Relaxed structures: GeBi3SbS7

Biaxial strain was applied to GeBi3SbS7 in the (0001) plane. Positive strain is tensile. The atoms and the rest of the lattice relaxed, so that the only stress is the imposed one.

GeBi3SbS7 (P3m1), relaxed in rev-vdW-DF2 (VASP):
{"group": "P3m1", "cell": {"a": 3.974, "c": 21.634}, "sites": [["Bi", "1b", "1/3", "2/3", 0.5858], ["Bi", "1b", "1/3", "2/3", 0.8452], ["Bi", "1c", "2/3", "1/3", 0.4112], ["Ge", "1a", 0, 0, 0.0032], ["S", "1a", 0, 0, 0.2209], ["S", "1a", 0, 0, 0.4984], ["S", "1a", 0, 0, 0.7765], ["S", "1b", "1/3", "2/3", 0.0726], ["S", "1b", "1/3", "2/3", 0.3424], ["S", "1c", "2/3", "1/3", 0.6545], ["S", "1c", "2/3", "1/3", 0.9333], ["Sb", "1c", "2/3", "1/3", 0.156]]}

GeBi3SbS7 (P3m1), -1% biaxial strain in the (0001) plane, relaxed in rev-vdW-DF2 (VASP):
{"group": "P3m1", "cell": {"a": 3.934, "c": 21.852}, "sites": [["Bi", "1b", "1/3", "2/3", 0.5857], ["Bi", "1b", "1/3", "2/3", 0.8454], ["Bi", "1c", "2/3", "1/3", 0.4114], ["Ge", "1a", 0, 0, 0.0031], ["S", "1a", 0, 0, 0.2209], ["S", "1a", 0, 0, 0.4985], ["S", "1a", 0, 0, 0.7765], ["S", "1b", "1/3", "2/3", 0.0725], ["S", "1b", "1/3", "2/3", 0.3424], ["S", "1c", "2/3", "1/3", 0.6546], ["S", "1c", "2/3", "1/3", 0.9334], ["Sb", "1c", "2/3", "1/3", 0.1557]]}

GeBi3SbS7 (P3m1), -2% biaxial strain in the (0001) plane, relaxed in rev-vdW-DF2 (VASP):
{"group": "P3m1", "cell": {"a": 3.894, "c": 22.068}, "sites": [["Bi", "1b", "1/3", "2/3", 0.5854], ["Bi", "1b", "1/3", "2/3", 0.8457], ["Bi", "1c", "2/3", "1/3", 0.4115], ["Ge", "1a", 0, 0, 0.0032], ["S", "1a", 0, 0, 0.2209], ["S", "1a", 0, 0, 0.4984], ["S", "1a", 0, 0, 0.7765], ["S", "1b", "1/3", "2/3", 0.0724], ["S", "1b", "1/3", "2/3", 0.3421], ["S", "1c", "2/3", "1/3", 0.6546], ["S", "1c", "2/3", "1/3", 0.9337], ["Sb", "1c", "2/3", "1/3", 0.1555]]}

GeBi3SbS7 (P3m1), -3% biaxial strain in the (0001) plane, relaxed in rev-vdW-DF2 (VASP):
{"group": "P3m1", "cell": {"a": 3.855, "c": 22.285}, "sites": [["Bi", "1b", "1/3", "2/3", 0.5853], ["Bi", "1b", "1/3", "2/3", 0.8459], ["Bi", "1c", "2/3", "1/3", 0.4116], ["Ge", "1a", 0, 0, 0.0032], ["S", "1a", 0, 0, 0.2208], ["S", "1a", 0, 0, 0.4984], ["S", "1a", 0, 0, 0.7765], ["S", "1b", "1/3", "2/3", 0.0723], ["S", "1b", "1/3", "2/3", 0.342], ["S", "1c", "2/3", "1/3", 0.6548], ["S", "1c", "2/3", "1/3", 0.9339], ["Sb", "1c", "2/3", "1/3", 0.1552]]}

GeBi3SbS7 (P3m1), -3% biaxial strain in the (0001) plane, other dimensions held, relaxed in rev-vdW-DF2 (VASP):
{"group": "P3m1", "cell": {"a": 3.855, "c": 21.633}, "sites": [["Bi", "1b", "1/3", "2/3", 0.5869], ["Bi", "1b", "1/3", "2/3", 0.8434], ["Bi", "1c", "2/3", "1/3", 0.41], ["Ge", "1a", 0, 0, 0.0033], ["S", "1a", 0, 0, 0.2248], ["S", "1a", 0, 0, 0.4984], ["S", "1a", 0, 0, 0.7723], ["S", "1b", "1/3", "2/3", 0.0733], ["S", "1b", "1/3", "2/3", 0.3387], ["S", "1c", "2/3", "1/3", 0.6581], ["S", "1c", "2/3", "1/3", 0.9329], ["Sb", "1c", "2/3", "1/3", 0.1577]]}
